Relaxed structures from a DFT study of Ir on Al's site in Al2O3 (R-3c); neutral

They can include metastable forms, forms that only their symmetry keeps from distorting, and reference structures, such as a clean host or a free molecule. Many lattices were held, and may come from another functional.

A supercell with the defect (31 Al, 1 Ir and 48 O atoms), relaxed in r2SCAN:
80
Lattice="-4.7539 -8.2341 0 -9.5079 0 0 -4.7539 -2.7447 -8.6536" pbc="T T T"
Al -14.262 -8.234 -8.415
Al -9.518 -8.211 -8.427
Al -11.86 -4.12 -8.427
Al -7.146 -4.136 -8.427
O -13.369 -9.597 -7.572
O -8.515 -9.491 -7.616
O -15.889 -8.324 -7.573
O -11.157 -8.348 -7.57
O -13.528 -6.778 -7.573
O -8.777 -6.737 -7.577
O -10.956 -5.498 -7.578
O -6.207 -5.487 -7.57
O -13.471 -4.348 -7.616
O -8.791 -4.23 -7.577
O -11.161 -2.629 -7.57
O -6.538 -2.627 -7.617
Al -11.881 -6.862 -6.733
Al -7.132 -6.857 -6.733
Al -9.511 -2.748 -6.733
Ir -4.754 -2.745 -6.655
Al -16.614 -9.582 -6.264
Al -11.919 -9.596 -6.264
Al -14.254 -5.524 -6.264
Al -9.508 -5.489 -6.256
O -14.979 -9.716 -5.406
O -12.622 -8.116 -5.406
O -7.861 -8.122 -5.406
O -15.185 -6.872 -5.405
O -10.43 -6.853 -5.407
O -12.611 -5.601 -5.406
O -7.865 -5.607 -5.407
O -10.229 -4.01 -5.408
O -8.052 -2.747 -5.406
O -10.31 -9.654 -5.328
O -5.5 -4.102 -5.328
O -12.713 -2.713 -5.328
Al -14.262 -8.234 -4.56
Al -9.5 -8.199 -4.549
Al -11.859 -4.142 -4.548
Al -7.165 -4.127 -4.548
Al -11.89 -6.867 -4.088
Al -7.124 -6.863 -4.088
Al -9.51 -2.737 -4.088
Al -4.754 -2.744 -4.036
O -10.968 -8.224 -3.231
O -6.209 -8.234 -3.243
O -13.535 -6.973 -3.242
O -8.778 -6.966 -3.248
O -11.153 -5.38 -3.248
O -6.41 -5.385 -3.231
O -8.593 -4.118 -3.249
O -3.827 -4.116 -3.235
O -11.146 -2.856 -3.23
O -6.405 -2.861 -3.235
O -8.781 -1.258 -3.243
O -4.029 -1.255 -3.235
Al -9.508 -5.489 -2.403
Al -4.749 -5.493 -2.404
Al -7.137 -1.375 -2.404
Al -2.376 -1.366 -2.404
Al -14.262 -8.234 -1.91
Al -9.515 -8.233 -1.921
Al -11.881 -4.111 -1.921
Al -7.128 -4.123 -1.921
O -12.613 -8.349 -1.075
O -7.873 -8.346 -1.103
O -10.237 -6.748 -1.087
O -5.481 -6.75 -1.076
O -12.799 -5.478 -1.103
O -8.054 -5.491 -1.087
O -10.233 -4.23 -1.087
O -5.48 -4.228 -1.082
O -7.853 -2.645 -1.104
O -3.108 -2.633 -1.082
O -10.431 -1.371 -1.075
O -5.674 -1.375 -1.082
Al -7.144 -6.865 -0.256
Al -11.882 -6.849 -0.256
Al -9.499 -2.754 -0.256
Al -4.754 -2.745 -0.237

A supercell with the defect (63 Al, 1 Ir and 96 O atoms), relaxed in r2SCAN:
160
Lattice="9.5079 -5.4894 -4.3268 0 10.9788 -4.3268 9.5079 5.4894 4.3268" pbc="T T T"
Ir 9.508 5.489 -6.655
Al 9.515 2.711 -6.265
Al 7.098 6.872 -6.265
Al 11.91 6.885 -6.265
O 8.583 1.36 -5.411
O 11.161 2.634 -5.408
O 6.208 5.485 -5.408
O 13.546 6.754 -5.411
O 11.154 8.349 -5.408
O 6.394 8.355 -5.411
O 8.762 4.134 -5.324
O 11.054 5.521 -5.324
O 8.707 6.813 -5.324
Al 9.509 0.004 -4.568
Al 4.756 8.231 -4.568
Al 14.258 8.234 -4.568
Al 7.096 4.105 -4.543
Al 11.912 4.093 -4.543
Al 9.515 8.27 -4.543
Al 9.495 -2.72 -4.103
Al 7.129 1.368 -4.086
Al 11.883 1.367 -4.091
Al 4.75 5.494 -4.091
Al 14.266 5.49 -4.086
Al 2.405 9.605 -4.103
Al 7.128 9.61 -4.086
Al 11.89 9.608 -4.091
Al 16.623 9.583 -4.103
Al 9.508 5.489 -4.027
O 10.502 -4.001 -3.291
O 10.234 -1.244 -3.251
O 3.313 8.227 -3.251
O 0.792 9.373 -3.291
O 14.976 9.485 -3.251
O 17.229 11.095 -3.291
O 7.855 -2.856 -3.242
O 5.481 -1.258 -3.247
O 8.05 0 -3.244
O 12.805 0.002 -3.249
O 5.48 1.262 -3.245
O 10.234 1.268 -3.247
O 7.848 2.848 -3.23
O 12.614 2.85 -3.243
O 5.669 4.119 -3.243
O 10.435 4.115 -3.225
O 15.183 4.115 -3.245
O 3.107 5.378 -3.249
O 7.854 5.374 -3.225
O 12.625 5.372 -3.23
O 5.489 6.971 -3.247
O 10.234 6.979 -3.225
O 14.991 6.971 -3.245
O 8.051 8.247 -3.23
O 12.8 8.229 -3.247
O 17.562 8.231 -3.242
O 5.483 9.497 -3.244
O 10.241 9.499 -3.243
O 3.107 11.093 -3.242
O 7.86 11.091 -3.245
O 12.612 11.089 -3.249
Al 7.13 -1.369 -2.402
Al 11.882 -1.368 -2.41
Al 4.752 2.745 -2.404
Al 9.504 2.743 -2.397
Al 14.263 2.743 -2.404
Al 2.382 6.862 -2.41
Al 7.131 6.866 -2.397
Al 11.889 6.859 -2.397
Al 16.637 6.859 -2.402
Al 4.757 10.978 -2.402
Al 9.509 10.981 -2.404
Al 14.259 10.974 -2.41
Al 4.755 0 -1.927
Al 9.507 0.005 -1.926
Al 14.254 0 -1.932
Al 2.38 4.123 -1.932
Al 7.131 4.117 -1.91
Al 11.884 4.117 -1.91
Al 16.638 4.118 -1.927
Al 4.758 8.233 -1.926
Al 9.508 8.234 -1.91
Al 14.258 8.231 -1.926
Al 7.131 12.35 -1.927
Al 11.889 12.345 -1.932
O 3.838 -1.373 -1.084
O 8.586 -1.36 -1.077
O 13.338 -1.372 -1.083
O 1.652 -0.112 -1.077
O 6.401 -0.108 -1.082
O 11.156 -0.11 -1.086
O 15.895 -0.114 -1.106
O 4.029 1.485 -1.086
O 8.779 1.485 -1.081
O 13.529 1.484 -1.09
O 18.287 1.487 -1.077
O 6.21 2.745 -1.079
O 10.963 2.744 -1.078
O 15.715 2.747 -1.086
O 1.462 2.76 -1.106
O 4.029 4.009 -1.09
O 8.78 4.007 -1.075
O 13.533 4.006 -1.079
O 18.286 4.01 -1.084
O 1.651 5.603 -1.083
O 6.403 5.602 -1.078
O 11.156 5.6 -1.075
O 15.908 5.598 -1.082
O 3.835 6.862 -1.086
O 8.588 6.861 -1.075
O 13.34 6.861 -1.081
O 6.404 8.122 -1.081
O 11.158 8.122 -1.078
O 15.901 8.116 -1.077
O 4.036 9.712 -1.077
O 8.78 9.717 -1.079
O 13.533 9.716 -1.086
O 6.214 10.978 -1.082
O 10.965 10.974 -1.09
O 8.779 12.236 -1.086
O 13.534 12.237 -1.083
O 6.4 13.831 -1.084
O 11.167 13.822 -1.106
O 8.585 15.094 -1.077
Al 2.383 1.388 -0.258
Al 16.622 1.37 -0.258
Al 9.518 13.71 -0.258
Al 7.132 1.372 -0.24
Al 11.884 1.372 -0.244
Al 4.754 5.49 -0.244
Al 9.508 5.489 -0.229
Al 14.262 5.491 -0.24
Al 7.13 9.606 -0.24
Al 11.886 9.606 -0.244
Al 4.764 2.749 0.237
Al 9.508 2.744 0.243
Al 14.253 2.752 0.237
Al 7.13 6.862 0.243
Al 11.885 6.862 0.243
Al 9.506 10.967 0.237
O 5.678 1.371 1.08
O 10.427 1.368 1.076
O 15.15 1.388 1.081
O 7.859 2.635 1.083
O 12.609 2.634 1.073
O 3.135 2.654 1.081
O 5.484 4.231 1.073
O 10.233 4.228 1.085
O 8.053 5.492 1.085
O 12.804 5.488 1.083
O 10.238 6.748 1.085
O 5.479 6.754 1.076
O 7.861 8.344 1.083
O 12.617 8.346 1.076
O 10.43 9.603 1.073
O 7.856 10.865 1.08
O 10.239 12.427 1.081
Al 7.128 4.122 1.918
Al 11.882 4.112 1.918
Al 9.514 8.234 1.918
Al 9.508 5.489 2.418

A supercell with the defect (31 Al, 1 Ir and 48 O atoms), relaxed in HSE06:
80
Lattice="-4.7509 -8.2288 0 -9.5018 0 0 -4.7509 -2.7429 -8.6486" pbc="T T T"
Al -14.253 -8.229 -8.409
Al -9.511 -8.207 -8.42
Al -11.855 -4.117 -8.421
Al -7.141 -4.132 -8.42
O -13.359 -9.592 -7.568
O -8.515 -9.494 -7.612
O -15.881 -8.32 -7.568
O -11.15 -8.342 -7.566
O -13.52 -6.772 -7.569
O -8.772 -6.733 -7.573
O -10.949 -5.494 -7.573
O -6.203 -5.484 -7.566
O -13.467 -4.337 -7.612
O -8.785 -4.228 -7.572
O -11.153 -2.628 -7.566
O -6.524 -2.625 -7.613
Al -11.873 -6.858 -6.73
Al -7.128 -6.853 -6.73
Al -9.505 -2.747 -6.73
Ir -4.751 -2.743 -6.648
Al -16.603 -9.576 -6.261
Al -11.912 -9.59 -6.261
Al -14.245 -5.521 -6.261
Al -9.502 -5.486 -6.251
O -14.97 -9.71 -5.403
O -12.614 -8.11 -5.403
O -7.857 -8.118 -5.404
O -15.176 -6.868 -5.403
O -10.424 -6.849 -5.404
O -12.603 -5.598 -5.404
O -7.86 -5.604 -5.404
O -10.223 -4.007 -5.405
O -8.047 -2.745 -5.403
O -10.299 -9.653 -5.331
O -5.495 -4.092 -5.331
O -12.712 -2.713 -5.331
Al -14.253 -8.229 -4.559
Al -9.495 -8.196 -4.548
Al -11.853 -4.138 -4.548
Al -7.158 -4.124 -4.548
Al -11.883 -6.862 -4.085
Al -7.12 -6.859 -4.085
Al -9.504 -2.736 -4.085
Al -4.751 -2.743 -4.027
O -10.961 -8.22 -3.231
O -6.205 -8.229 -3.242
O -13.526 -6.969 -3.241
O -8.773 -6.963 -3.247
O -11.147 -5.377 -3.247
O -6.406 -5.381 -3.231
O -8.587 -4.116 -3.247
O -3.825 -4.114 -3.233
O -11.14 -2.855 -3.23
O -6.401 -2.859 -3.233
O -8.775 -1.257 -3.242
O -4.027 -1.254 -3.234
Al -9.502 -5.486 -2.403
Al -4.746 -5.49 -2.404
Al -7.133 -1.373 -2.404
Al -2.374 -1.365 -2.404
Al -14.253 -8.229 -1.909
Al -9.509 -8.228 -1.919
Al -11.874 -4.109 -1.919
Al -7.124 -4.121 -1.919
O -12.604 -8.344 -1.077
O -7.867 -8.341 -1.102
O -10.231 -6.744 -1.087
O -5.478 -6.745 -1.078
O -12.791 -5.475 -1.102
O -8.049 -5.489 -1.086
O -10.226 -4.228 -1.086
O -5.477 -4.226 -1.081
O -7.848 -2.643 -1.103
O -3.106 -2.632 -1.082
O -10.425 -1.371 -1.077
O -5.671 -1.374 -1.081
Al -7.138 -6.862 -0.256
Al -11.876 -6.845 -0.256
Al -9.492 -2.751 -0.256
Al -4.751 -2.743 -0.238

A supercell with the defect (31 Al, 1 Ir and 48 O atoms), relaxed in PBEsol:
80
Lattice="-4.7727 -8.2666 0 -9.5455 0 0 -4.7727 -2.7555 -8.6721" pbc="T T T"
Al -14.319 -8.267 -8.431
Al -9.556 -8.246 -8.44
Al -7.172 -4.152 -8.44
Al -11.91 -4.135 -8.44
O -13.416 -9.637 -7.591
O -8.555 -9.541 -7.628
O -15.956 -8.361 -7.591
O -11.203 -8.381 -7.587
O -13.583 -6.799 -7.592
O -8.813 -6.763 -7.594
O -10.998 -5.519 -7.594
O -6.23 -5.511 -7.588
O -13.531 -4.355 -7.627
O -8.826 -4.248 -7.593
O -11.205 -2.638 -7.588
O -6.551 -2.636 -7.628
Al -11.929 -6.889 -6.751
Al -7.161 -6.886 -6.751
Al -9.548 -2.759 -6.751
Ir -4.772 -2.756 -6.663
Al -16.683 -9.622 -6.277
Al -11.962 -9.636 -6.277
Al -14.311 -5.541 -6.277
Al -9.546 -5.511 -6.267
O -15.039 -9.757 -5.419
O -7.891 -8.153 -5.419
O -12.67 -8.147 -5.419
O -15.247 -6.899 -5.419
O -10.473 -6.88 -5.419
O -12.66 -5.626 -5.418
O -7.895 -5.632 -5.419
O -10.269 -4.024 -5.42
O -8.086 -2.757 -5.418
O -10.346 -9.697 -5.344
O -5.521 -4.111 -5.344
O -12.77 -2.726 -5.343
Al -14.319 -8.267 -4.575
Al -9.536 -8.233 -4.563
Al -11.907 -4.16 -4.562
Al -7.194 -4.142 -4.562
Al -11.937 -6.895 -4.095
Al -7.152 -6.89 -4.095
Al -9.548 -2.748 -4.095
Al -4.773 -2.755 -4.044
O -6.231 -8.267 -3.251
O -8.813 -6.996 -3.255
O -11.199 -5.401 -3.255
O -8.626 -4.134 -3.255
O -8.817 -1.261 -3.25
O -11.009 -8.258 -3.241
O -13.589 -7.003 -3.25
O -6.436 -5.403 -3.241
O -3.841 -4.134 -3.243
O -11.193 -2.87 -3.24
O -6.432 -2.874 -3.243
O -4.045 -1.258 -3.243
Al -9.546 -5.511 -2.412
Al -4.769 -5.515 -2.413
Al -7.165 -1.38 -2.413
Al -2.385 -1.372 -2.413
Al -14.319 -8.267 -1.912
Al -9.551 -8.266 -1.922
Al -11.929 -4.129 -1.922
Al -7.157 -4.138 -1.922
O -12.661 -8.384 -1.079
O -7.901 -8.381 -1.103
O -10.277 -6.774 -1.09
O -5.502 -6.775 -1.08
O -12.853 -5.501 -1.103
O -8.088 -5.513 -1.09
O -10.273 -4.249 -1.09
O -5.501 -4.247 -1.085
O -7.884 -2.653 -1.104
O -3.119 -2.643 -1.086
O -10.474 -1.378 -1.079
O -5.698 -1.38 -1.085
Al -11.93 -6.879 -0.259
Al -7.17 -6.892 -0.259
Al -9.538 -2.764 -0.259
Al -4.773 -2.756 -0.242
